W5Ru3 (Pm)

This crystal was built from W5Mo3 (Pm; itself made from W by substitution) by replacing Mo by Ru.

Method
Our DFT code relaxed the cell in r2SCAN, with our DFT code's soft PAW datasets, plane waves to 500 eV, Gaussian smearing of 0.1 eV. That geometry also served for the hybrid HSE06 (our DFT code). A copy was also relaxed with PBEsol (our DFT code).

Computing times, on virtual CPUs of a shared AMD EPYC server
Method | k-points | One run
r2SCAN (our DFT code) | 7×7×7 | 2.3 min on 1 CPU
PBEsol (our DFT code) | 7×7×7 | 88 s on 1 CPU
TPSS (VASP) | 7×7×7 | not given
HSEsol (our DFT code) | 6×6×6 | 1.8 min on 4 CPUs
HSE06 (our DFT code) | 6×6×6 | 90 s on 4 CPUs
PBEsol+DMFT (w2dynamics) | 8×8×8 | not given
One run is the wall time to compute the 8-atom cell from scratch, at fixed geometry with those k-points, plus any analysis of its bands, orbitals and charges, which differs between methods. DMFT's k-points and times are for primitive cells, which can have fewer atoms, and one run covers its bands and all the iterations of its loop.

HSE06 tends to make a metal's bands too wide and its moments too large, so a GGA is often nearer to measurement. The density of states is a broadened average over interpolated bands, and can be 20% or more from the value at the Fermi level itself.

Structure
data_W5Ru3
_symmetry_space_group_name_H-M 'Pm'
_symmetry_Int_Tables_number 6
_cell_length_a 4.948
_cell_length_b 4.969
_cell_length_c 4.955
_cell_angle_alpha 90
_cell_angle_beta 90.48
_cell_angle_gamma 90
loop_
_atom_site_label
_atom_site_fract_x
_atom_site_fract_y
_atom_site_fract_z
Ru1 0.7572 0.5 0.9998
Ru2 0.5068 0 0.7537
Ru3 0.4988 0.5 0.5006
W1 0.2605 0.5 0.9926
W2 0.996 0.2509 0.4984
W3 0.4892 0 0.2578
W4 0.9955 0 0.9986

Properties
Property | Method and value
Formation energy (eV/atom) | r2SCAN gives 0.154, PBEsol gives 0.142
Volume per atom (Å³) | r2SCAN gives 15.23, PBEsol gives 15.04
Bulk modulus (GPa) | PBEsol gives 320
Density of states at E_F (states/eV per atom) | r2SCAN gives 0.79, HSE06 gives 0.54, PBEsol gives 0.83
Shear modulus (GPa) | PBEsol gives 104
Debye temperature from elasticity (K) | PBEsol gives 337

It has no band gap in r2SCAN, and the states at the Fermi level are mainly W d and Ru d. It has none in HSEsol or HSE06 either. The machine-learned potential MACE-MPA-0 disagrees on the shear modulus, giving 73 GPa. Dynamical mean-field theory (PBEsol+DMFT in w2dynamics; U = 4.7 eV and J = 0.62 eV on Ru d) describes the paramagnet at 600 K. Such results depend on U and J. The paramagnet is a Fermi liquid. It has a mass enhancement of 1.1 and no large unscreened d moment.

Stability
At 0 K, PBEsol finds an imaginary vibration in a supercell of 64 atoms, which may only come from too few k-points. In r2SCAN it is unstable against its elements.